Relaxed structures: Ru3AuAl4

In Ru3AuAl4, one Ru atom in 12 (14-fold site) was replaced by Co or Pd. All runs used one cell of 32 atoms, in which the atoms and the lattice relaxed.

Ru3AuAl4 (Pmmm), relaxed in PBEsol (our DFT code):
{"group": "Pmmm", "cell": {"a": 3.083, "b": 4.19, "c": 8.452}, "sites": [["Al", "1f", 0.5, 0.5, 0], ["Al", "1h", 0.5, 0.5, 0.5], ["Al", "2s", 0.5, 0, 0.2319], ["Au", "1c", 0, 0, 0.5], ["Ru", "1a", 0, 0, 0], ["Ru", "2r", 0, 0.5, 0.2601]]}

Ru3AuAl4 (Pmmm), relaxed in r2SCAN+rVV10 (our DFT code):
{"group": "Pmmm", "cell": {"a": 3.081, "b": 4.191, "c": 8.453}, "sites": [["Al", "1f", 0.5, 0.5, 0], ["Al", "1h", 0.5, 0.5, 0.5], ["Al", "2s", 0.5, 0, 0.2318], ["Au", "1c", 0, 0, 0.5], ["Ru", "1a", 0, 0, 0], ["Ru", "2r", 0, 0.5, 0.2601]]}

Ru3AuAl4 (Pmmm), relaxed in SCAN+rVV10 (VASP):
{"group": "Pmmm", "cell": {"a": 3.057, "b": 4.172, "c": 8.401}, "sites": [["Al", "1f", 0.5, 0.5, 0], ["Al", "1h", 0.5, 0.5, 0.5], ["Al", "2s", 0.5, 0, 0.2339], ["Au", "1c", 0, 0, 0.5], ["Ru", "1a", 0, 0, 0], ["Ru", "2r", 0, 0.5, 0.2591]]}

Ru3AuAl4 (Pmmm), relaxed in HSE06 (our DFT code):
{"group": "Pmmm", "cell": {"a": 3.08, "b": 4.184, "c": 8.457}, "sites": [["Al", "1f", 0.5, 0.5, 0], ["Al", "1h", 0.5, 0.5, 0.5], ["Al", "2s", 0.5, 0, 0.2301], ["Au", "1c", 0, 0, 0.5], ["Ru", "1a", 0, 0, 0], ["Ru", "2r", 0, 0.5, 0.2609]]}

Co substituting for Ru (14-fold site) in Ru3AuAl4 (Pmmm), 1 in 12, relaxed in r2SCAN (our DFT code):
{"group": "Fmm2", "cell": {"a": 8.382, "b": 12.316, "c": 16.918}, "sites": [["Al", "8c", 0, 0.124, 0.9995], ["Al", "8c", 0, 0.1251, 0.2501], ["Al", "8c", 0, 0.1255, 0.5], ["Al", "8c", 0, 0.1256, 0.7498], ["Al", "16e", 0.2494, 0.1247, 0.8662], ["Al", "16e", 0.25, 0.1253, 0.6343], ["Au", "8b", 0.25, 0.25, 0.0001], ["Au", "8d", 0.2475, 0, 0.9982], ["Co", "4a", 0, 0, 0.8787], ["Ru", "4a", 0, 0, 0.1201], ["Ru", "4a", 0, 0, 0.3803], ["Ru", "4a", 0, 0, 0.6196], ["Ru", "8b", 0.25, 0.25, 0.2507], ["Ru", "8c", 0, 0.2469, 0.8802], ["Ru", "8c", 0, 0.2499, 0.1201], ["Ru", "8d", 0.2475, 0, 0.7509]]}

Co substituting for Ru (14-fold site) in Ru3AuAl4 (Pmmm), 1 in 12, relaxed in PBEsol (our DFT code):
{"group": "Fmm2", "cell": {"a": 8.365, "b": 12.291, "c": 16.879}, "sites": [["Al", "8c", 0, 0.1238, 0.9992], ["Al", "8c", 0, 0.1251, 0.2501], ["Al", "8c", 0, 0.1254, 0.7499], ["Al", "8c", 0, 0.1256, 0.5], ["Al", "16e", 0.249, 0.1245, 0.8665], ["Al", "16e", 0.25, 0.1254, 0.634], ["Au", "8b", 0.25, 0.25, 0.5], ["Au", "8d", 0.2481, 0, 0.9986], ["Co", "4a", 0, 0, 0.8788], ["Ru", "4a", 0, 0, 0.12], ["Ru", "4a", 0, 0, 0.3802], ["Ru", "4a", 0, 0, 0.6199], ["Ru", "8b", 0.25, 0.25, 0.2507], ["Ru", "8c", 0, 0.2473, 0.8801], ["Ru", "8c", 0, 0.2498, 0.1201], ["Ru", "8d", 0.2479, 0, 0.7507]]}

Co substituting for Ru (14-fold site) in Ru3AuAl4 (Pmmm), 1 in 12, relaxed in r2SCAN+rVV10 (our DFT code):
{"group": "Fmm2", "cell": {"a": 8.364, "b": 12.288, "c": 16.876}, "sites": [["Al", "8c", 0, 0.1239, 0.9994], ["Al", "8c", 0, 0.1251, 0.2501], ["Al", "8c", 0, 0.1255, 0.7499], ["Al", "8c", 0, 0.1255, 0.5], ["Al", "16e", 0.2493, 0.1246, 0.8664], ["Al", "16e", 0.25, 0.1253, 0.6341], ["Au", "8b", 0.25, 0.25, 0.0001], ["Au", "8d", 0.2476, 0, 0.9983], ["Co", "4a", 0, 0, 0.8787], ["Ru", "4a", 0, 0, 0.1202], ["Ru", "4a", 0, 0, 0.3802], ["Ru", "4a", 0, 0, 0.6196], ["Ru", "8b", 0.25, 0.25, 0.2507], ["Ru", "8c", 0, 0.247, 0.8802], ["Ru", "8c", 0, 0.2499, 0.1201], ["Ru", "8d", 0.2476, 0, 0.7509]]}

Co substituting for Ru (14-fold site) in Ru3AuAl4 (Pmmm), 1 in 12, relaxed in SCAN+rVV10 (VASP):
{"group": "Fmm2", "cell": {"a": 8.323, "b": 12.205, "c": 16.764}, "sites": [["Al", "8c", 0, 0.1241, 0.9996], ["Al", "8c", 0, 0.1251, 0.2502], ["Al", "8c", 0, 0.1255, 0.5], ["Al", "8c", 0, 0.1256, 0.7497], ["Al", "16e", 0.2497, 0.1248, 0.8675], ["Al", "16e", 0.25, 0.1253, 0.6331], ["Au", "8b", 0.25, 0.25, 0], ["Au", "8d", 0.2475, 0, 0.9982], ["Co", "4a", 0, 0, 0.8784], ["Ru", "4a", 0, 0, 0.1207], ["Ru", "4a", 0, 0, 0.3797], ["Ru", "4a", 0, 0, 0.6202], ["Ru", "8b", 0.25, 0.25, 0.2507], ["Ru", "8c", 0, 0.2469, 0.8797], ["Ru", "8c", 0, 0.2498, 0.1205], ["Ru", "8d", 0.2474, 0, 0.751]]}

Co substituting for Ru (14-fold site) in Ru3AuAl4 (Pmmm), 1 in 12, relaxed in HSE06 (our DFT code):
{"group": "Fmm2", "cell": {"a": 8.351, "b": 12.282, "c": 16.892}, "sites": [["Al", "8c", 0, 0.1245, 0], ["Al", "8c", 0, 0.1249, 0.25], ["Al", "8c", 0, 0.1254, 0.5], ["Al", "8c", 0, 0.1259, 0.7495], ["Al", "16e", 0.2497, 0.1252, 0.3654], ["Al", "16e", 0.2499, 0.1252, 0.6351], ["Au", "8b", 0.25, 0.25, 0.0002], ["Au", "8d", 0.2471, 0, 0.9979], ["Co", "4a", 0, 0, 0.8791], ["Ru", "4a", 0, 0, 0.1197], ["Ru", "4a", 0, 0, 0.3806], ["Ru", "4a", 0, 0, 0.619], ["Ru", "8b", 0.25, 0.25, 0.2506], ["Ru", "8c", 0, 0.2463, 0.8808], ["Ru", "8c", 0, 0.2499, 0.1198], ["Ru", "8d", 0.2471, 0, 0.7511]]}

Pd substituting for Ru (14-fold site) in Ru3AuAl4 (Pmmm), 1 in 12, relaxed in r2SCAN (our DFT code):
{"group": "Fmm2", "cell": {"a": 8.42, "b": 12.335, "c": 17.002}, "sites": [["Al", "8c", 0, 0.1248, 0.2496], ["Al", "8c", 0, 0.1258, 0.0026], ["Al", "8c", 0, 0.1259, 0.5004], ["Al", "8c", 0, 0.1285, 0.7468], ["Al", "16e", 0.2433, 0.1275, 0.3658], ["Al", "16e", 0.2497, 0.1251, 0.1342], ["Au", "8b", 0.25, 0.25, 0.5], ["Au", "8d", 0.2495, 0, 0.9996], ["Pd", "4a", 0, 0, 0.8767], ["Ru", "4a", 0, 0, 0.1199], ["Ru", "4a", 0, 0, 0.381], ["Ru", "4a", 0, 0, 0.6206], ["Ru", "8b", 0.25, 0.25, 0.2502], ["Ru", "8c", 0, 0.2453, 0.8804], ["Ru", "8c", 0, 0.2497, 0.6203], ["Ru", "8d", 0.2487, 0, 0.7509]]}

Pd substituting for Ru (14-fold site) in Ru3AuAl4 (Pmmm), 1 in 12, relaxed in PBEsol (our DFT code):
{"group": "Fmm2", "cell": {"a": 8.4, "b": 12.31, "c": 16.961}, "sites": [["Al", "8c", 0, 0.1249, 0.2496], ["Al", "8c", 0, 0.1257, 0.0024], ["Al", "8c", 0, 0.1259, 0.5004], ["Al", "8c", 0, 0.1283, 0.747], ["Al", "16e", 0.2436, 0.1273, 0.366], ["Al", "16e", 0.2497, 0.1251, 0.134], ["Au", "8b", 0.25, 0.25, 0.5], ["Au", "8d", 0.2497, 0, 0.9997], ["Pd", "4a", 0, 0, 0.8766], ["Ru", "4a", 0, 0, 0.1199], ["Ru", "4a", 0, 0, 0.381], ["Ru", "4a", 0, 0, 0.6207], ["Ru", "8b", 0.25, 0.25, 0.2502], ["Ru", "8c", 0, 0.2453, 0.8804], ["Ru", "8c", 0, 0.2497, 0.6204], ["Ru", "8d", 0.2489, 0, 0.7508]]}

Pd substituting for Ru (14-fold site) in Ru3AuAl4 (Pmmm), 1 in 12, relaxed in r2SCAN+rVV10 (our DFT code):
{"group": "Fmm2", "cell": {"a": 8.401, "b": 12.307, "c": 16.958}, "sites": [["Al", "8c", 0, 0.1248, 0.2496], ["Al", "8c", 0, 0.1257, 0.0025], ["Al", "8c", 0, 0.1259, 0.5004], ["Al", "8c", 0, 0.1285, 0.7468], ["Al", "16e", 0.2435, 0.1274, 0.366], ["Al", "16e", 0.2497, 0.1251, 0.1341], ["Au", "8b", 0.25, 0.25, 0.5], ["Au", "8d", 0.2495, 0, 0.9996], ["Pd", "4a", 0, 0, 0.8768], ["Ru", "4a", 0, 0, 0.12], ["Ru", "4a", 0, 0, 0.381], ["Ru", "4a", 0, 0, 0.6206], ["Ru", "8b", 0.25, 0.25, 0.2502], ["Ru", "8c", 0, 0.2454, 0.8804], ["Ru", "8c", 0, 0.2497, 0.6203], ["Ru", "8d", 0.2485, 0, 0.7509]]}

Pd substituting for Ru (14-fold site) in Ru3AuAl4 (Pmmm), 1 in 12, relaxed in SCAN+rVV10 (VASP):
{"group": "Fmm2", "cell": {"a": 8.36, "b": 12.222, "c": 16.841}, "sites": [["Al", "8c", 0, 0.1248, 0.2497], ["Al", "8c", 0, 0.1257, 0.0023], ["Al", "8c", 0, 0.1259, 0.5004], ["Al", "8c", 0, 0.1285, 0.7471], ["Al", "16e", 0.2443, 0.1273, 0.3671], ["Al", "16e", 0.2498, 0.1252, 0.133], ["Au", "8b", 0.25, 0.25, 0.4999], ["Au", "8d", 0.2496, 0, 0.9997], ["Pd", "4a", 0, 0, 0.8768], ["Ru", "4a", 0, 0, 0.1208], ["Ru", "4a", 0, 0, 0.3803], ["Ru", "4a", 0, 0, 0.6209], ["Ru", "8b", 0.25, 0.25, 0.2502], ["Ru", "8c", 0, 0.246, 0.8798], ["Ru", "8c", 0, 0.2498, 0.6207], ["Ru", "8d", 0.2482, 0, 0.7507]]}

Pd substituting for Ru (14-fold site) in Ru3AuAl4 (Pmmm), 1 in 12, relaxed in HSE06 (our DFT code):
{"group": "Fmm2", "cell": {"a": 8.389, "b": 12.305, "c": 16.975}, "sites": [["Al", "8c", 0, 0.1247, 0.2493], ["Al", "8c", 0, 0.1261, 0.5005], ["Al", "8c", 0, 0.1262, 0.0031], ["Al", "8c", 0, 0.129, 0.7464], ["Al", "16e", 0.2425, 0.1279, 0.365], ["Al", "16e", 0.2498, 0.1251, 0.135], ["Au", "8b", 0.25, 0.25, 0], ["Au", "8d", 0.2493, 0, 0.9996], ["Pd", "4a", 0, 0, 0.8775], ["Ru", "4a", 0, 0, 0.1195], ["Ru", "4a", 0, 0, 0.3816], ["Ru", "4a", 0, 0, 0.62], ["Ru", "8b", 0.25, 0.25, 0.2502], ["Ru", "8c", 0, 0.2451, 0.8808], ["Ru", "8c", 0, 0.2496, 0.62], ["Ru", "8d", 0.2482, 0, 0.751]]}
